Sn2VReS8 (Imm2)

This crystal was derived from W2VReS8 (Imm2; itself made from WS2 by substitution) by replacing W by Mo, then replacing Mo by Sn.

How was it computed?
Structure relaxed by rVV10 in our DFT code. Also run on that structure: TASK (VASP). Relaxed separately: r2SCAN+D3(BJ) (our DFT code).

Computing times, on virtual CPUs of a shared AMD EPYC server
Method | k-points | One run
rVV10 (our DFT code) | 9×9×9 | 1.9 min on 2 CPUs
r2SCAN+D3(BJ) (our DFT code) | 9×9×9 | 1.8 min on 2 CPUs
TASK (VASP) | 9×9×9 | not given
HSE06+D3(BJ) (our DFT code) | 9×9×9 | 84 s on 16 CPUs
PBEsol+DMFT (w2dynamics) | 10×10×10 | not given
One run is the wall time to compute the 12-atom cell from scratch, at fixed geometry with those k-points, plus any analysis of its bands, orbitals and charges, which differs between methods. DMFT's k-points and times are for primitive cells, which can have fewer atoms, and one run covers its bands and all the iterations of its loop.

The formation energy's elemental references include the S8 molecule. TASK is a meta-GGA for band gaps, whose exchange depends strongly on the kinetic energy density, with LDA correlation. The density of states is a broadened average over interpolated bands, and can be 20% or more from the value at the Fermi level itself. The geometry comes from the rVV10 functional, which tends to make lattice constants too large, by up to about 3%.

Where are the atoms?
The crystal is orthorhombic (Imm2). Its primitive cell in POSCAR format:
Sn2VReS8
1.0
-3.4201 0 0
0 0 -5.9349
1.71 -12.0694 -2.9674
S V Sn Re
8 1 2 1
Direct
0.6813 0.6509 0.3627
0.9394 0.7256 0.8787
0.819 0.5158 0.638
0.0606 0.6043 0.1213
0.181 0.1539 0.362
0.4394 0.228 0.8787
0.3187 0.0136 0.6373
0.5606 0.1068 0.1213
0 0.3325 0
0.2504 0.4163 0.5008
0.7496 0.9171 0.4992
0.5 0.8352 0

What is known of its stability?
At 0 K, rVV10 finds a vibration that is very soft or unstable.

What does the calculation predict?
Formation energy (eV/atom): rVV10 gives −0.424, r2SCAN+D3(BJ) gives −0.501
Volume per atom (Å³): rVV10 gives 20.42, r2SCAN+D3(BJ) gives 19.74
Density of states within 0.4 eV of E_F (states/eV per atom): rVV10 gives 0.21, r2SCAN+D3(BJ) gives 0.13, TASK gives 0.13
Highest phonon at Γ (cm⁻¹): rVV10 gives 387, r2SCAN+D3(BJ) gives 425

It has no band gap in rVV10, and the states at the Fermi level are mainly Re d and V d. Dynamical mean-field theory (PBEsol+DMFT in w2dynamics; U = 4.9 eV and J = 0.64 eV on V d; a static U of 3 eV on S p) describes the paramagnet at 600 K. Such results depend on U and J, and some true Mott insulators stay metals. The paramagnet is a Fermi liquid. It has a mass enhancement of 1.3 and no large unscreened d moment.